Relaxed structures: MoIn2SbO8

In MoIn2SbO8, every In atom was replaced by Al or Ga. Each began in the structure of MoIn2SbO8, and the atoms and the lattice relaxed within its symmetry.

MoIn2SbO8 (Cmmm), spin-polarized, relaxed in r2SCAN (VASP):
{"group": "Cmmm", "cell": {"a": 6.665, "b": 6.86, "c": 6.41}, "sites": [["In", "4k", 0, 0, 0.2502], ["Mo", "2b", 0, 0.5, 0], ["O", "4g", 0.2157, 0, 0], ["O", "4h", 0.2075, 0, 0.5], ["O", "8n", 0, 0.3182, 0.2492], ["Sb", "2c", 0, 0.5, 0.5]]}

MoIn2SbO8 (Cmmm), spin-polarized, relaxed in PBEsol (VASP):
{"group": "Cmmm", "cell": {"a": 6.675, "b": 6.864, "c": 6.41}, "sites": [["In", "4k", 0, 0, 0.2488], ["Mo", "2b", 0, 0.5, 0], ["O", "4g", 0.2156, 0, 0], ["O", "4h", 0.2053, 0, 0.5], ["O", "8n", 0, 0.3185, 0.2449], ["Sb", "2c", 0, 0.5, 0.5]]}

MoAl2SbO8 (Cmmm), spin-polarized, not the ground state, relaxed in PBEsol (VASP):
{"group": "Cmmm", "cell": {"a": 6.297, "b": 6.391, "c": 6.067}, "sites": [["Al", "4k", 0, 0, 0.2507], ["Mo", "2b", 0, 0.5, 0], ["O", "4g", 0.1962, 0, 0], ["O", "4h", 0.1876, 0, 0.5], ["O", "8n", 0, 0.2977, 0.2458], ["Sb", "2c", 0, 0.5, 0.5]]}

MoGa2SbO8 (Cmmm), spin-polarized, not the ground state, relaxed in PBEsol (VASP):
{"group": "Cmmm", "cell": {"a": 6.395, "b": 6.527, "c": 6.176}, "sites": [["Ga", "4k", 0, 0, 0.2498], ["Mo", "2b", 0, 0.5, 0], ["O", "4g", 0.2008, 0, 0], ["O", "4h", 0.1918, 0, 0.5], ["O", "8n", 0, 0.3052, 0.2451], ["Sb", "2c", 0, 0.5, 0.5]]}

MoAl2SbO8 (Cmmm), held on the lattice of MoIn2SbO8, relaxed in r2SCAN (VASP):
{"group": "Cmmm", "cell": {"a": 6.665, "b": 6.86, "c": 6.41}, "sites": [["Al", "4k", 0, 0, 0.2496], ["Mo", "2b", 0, 0.5, 0], ["O", "4g", 0.197, 0, 0], ["O", "4h", 0.1837, 0, 0.5], ["O", "8n", 0, 0.3095, 0.2361], ["Sb", "2c", 0, 0.5, 0.5]]}

MoAl2SbO8 (Cmmm), held on the lattice of MoIn2SbO8, relaxed in PBEsol (VASP):
{"group": "Cmmm", "cell": {"a": 6.679, "b": 6.868, "c": 6.407}, "sites": [["Al", "4k", 0, 0, 0.2466], ["Mo", "2b", 0, 0.5, 0], ["O", "4g", 0.1964, 0, 0], ["O", "4h", 0.1814, 0, 0.5], ["O", "8n", 0, 0.3094, 0.2303], ["Sb", "2c", 0, 0.5, 0.5]]}
